Tetragonal Cs2CaCdBi2 from first principles

Cs2CaCdBi2 was modelled from Cs2CaCdP2 (P-4m2) by replacing P by Bi.

How was it computed?
VASP relaxed the cell in r2SCAN, with PBE PAW potentials (Ca_sv, Cd, Cs_sv, Bi_d), a 450 eV cutoff, Gaussian smearing of 0.02 eV. That geometry also served for the hybrid HSE06 (VASP).

Computing times, on virtual CPUs of a shared Intel Xeon server
Method | k-points | One run
r2SCAN (VASP) | 6×6×3 | 3.3 min on 1 CPU
r2SCAN50 (VASP) | 3×3×2 | 3.8 min on 2 CPUs
HSE06 (VASP) | 3×3×2 | 3 min on 2 CPUs
One run is the wall time to compute the 6-atom cell from scratch, at fixed geometry with those k-points, plus any analysis of its bands, orbitals and charges, which differs between methods.

Spin-orbit coupling is left out of the properties listed below, though the crystal holds Bi. For the thermal conductivity, force constants were fitted to randomly displaced supercells, with k-meshes of their own, for the phonons' Boltzmann equation with three-phonon, four-phonon and isotope scattering. The crystal is perfect, ordered and at its 0 K volume, and conduction and scattering by electrons are left out. With r2SCAN or PBEsol, half of about 90 measured crystals came within a fifth and nine in ten within a factor of 2, not counting the softest and most anharmonic, for which no value is given. Heat that tunnels between modes is added, by Wigner's formula. Where no program gave Born charges under r2SCAN, PBEsol's were used, which in eleven tests changed a value by up to 4%. A random alloy can conduct several times less than an ordered one, and tens of times less if its masses differ widely. A learned potential lacks long-range dipole forces, and is typically 10 to 25% from DFT.

Where are the atoms?
{"space_group": "P-4m2 (No. 115)", "abc_angstrom": [5.219, 5.219, 9.18], "angles": [90, 90, 90], "sites": [["Bi", "2g", 0.5, 0, 0.1932], ["Ca", "1a", 0, 0, 0], ["Cd", "1b", 0.5, 0.5, 0], ["Cs", "2g", 0, 0.5, 0.3534]]}

What does the calculation predict?
Property | Method and value
Band gap (eV) | r2SCAN gives 0.56, HSE06 gives 0.71
Formation energy (eV/atom) | r2SCAN gives −0.717
Volume per atom (Å³) | r2SCAN gives 41.68
Mean lattice thermal conductivity at 300 K (W/(m K)) | r2SCAN gives 1.04

In r2SCAN the gap is indirect; the valence edge is mainly Bi p; the conduction edge is mainly Cd s, Bi s and Bi p. r2SCAN50 typically makes a semiconductor's gap 2.2 eV too wide. The hybrid r2SCAN50 in the program VASP disagrees on the band gap, giving 2.57 eV. N12 in the program VASP disagrees on the formation energy, giving −0.431 eV/atom. mBJ in the program VASP has no result, as it failed a test of convergence.

What is known of its stability?
At 0 K, r2SCAN finds no imaginary vibration at the zone centre.